Magnetic moments of Ca3CrFeO6 (R-3c)

The starting structure is that of Ca3RhFeO6 (R-3c), with Rh replaced by Cr.

VASP relaxed the atoms and the lattice in PBE+U, with PBE PAW potentials (O, Ca_pv, Cr_pv, Fe_pv), a 520 eV cutoff, Gaussian smearing of 0.05 eV, U = 3.7 eV on Cr d, U = 5.3 eV on Fe d and 4×4×4 k-points along the computed cell's own vectors. r2SCAN was run once at that geometry, with no U, from the same starting spins. Its potential for Cr has the 3p shell in the core. The spins are collinear and spin–orbit coupling is left out, so no moment has an orbital part. An atom's moment is the part within a sphere round it, so the atoms' moments needn't add up to the cell's. In a test, such moments on V to Ni lay typically 0.2 to 0.4 μB from measured ordered moments. In a test, a search of spin orders like the one below ended with antiparallel spins for three in four known antiferromagnets, and with parallel ones for seven in eight ferromagnets.

Computing times, on virtual CPUs of a shared server
Method | k-points | Work | Runs | Total CPU time
PBE+U (VASP) | 4×4×4 | 1 cell of 22 atoms, relaxed | 6 | 1.7 h
r2SCAN (VASP) | 4×4×4 | 1 cell of 22 atoms, fixed geometry | 1 | 35 min
A total includes any relaxation, mostly from another method's geometry, and further runs for band edges, spin states, other properties or references, whose cells and meshes can differ.

The PBE+U formation energy is against the pure elements, each relaxed by the same method but with no U on Cr or Fe. It includes the fitted corrections of Wang et al. (2021) that the Materials Project uses: −0.687 eV for each O, −1.999 eV for each Cr and −2.256 eV for each Fe. In a test on known compounds, such values lay typically 0.05 eV per atom from measured enthalpies, and over 0.18 in one case of ten. It doesn't show whether the crystal is stable against other compounds.

The crystal is trigonal, R-3c (No. 167, hexagonal axes), with a = 9.278 Å, c = 10.658 Å. These and the sites are of the conventional cell, and the computed one has 22 atoms.

Element | Site | Position | Spin moment in PBE+U (μB) | Spin moment in r2SCAN (μB)
O | 36f | 0.1771, 0.0212, 0.1172 | 0.10 | 0.11
Ca | 18e | 0, 0.3631, 1/4 | 0.01 | 0.01
Cr | 6b | 0, 0, 0 | −2.84 | −2.72
Fe | 6a | 0, 0, 1/4 | 4.19 | 3.97

Property | Method and value
Net spin moment of the 22-atom cell | PBE+U gives 4.00 μB, r2SCAN gives 3.99 μB
Formation energy | PBE+U gives −2.750 eV/atom
Volume | PBE+U gives 12.04 Å³ per atom

In PBE+U the state given has antiparallel spins that don't cancel, and a gap at the computed k-points. Its spins started with sizes of 4 μB on Cr and 5 μB on Fe. The crystal was first relaxed from a start with parallel spins, and two other patterns of signs were then tried at that geometry. The lower lay 94 meV per atom of Cr or Fe below the first state, so it was relaxed in its turn and is the one given. The first had parallel spins, with a net moment of 16.00 μB for this cell. An order that wasn't tried may lie lower. The relaxation kept the symmetry of the atoms and their starting spins. Any distortions of under 0.02 Å were then averaged out.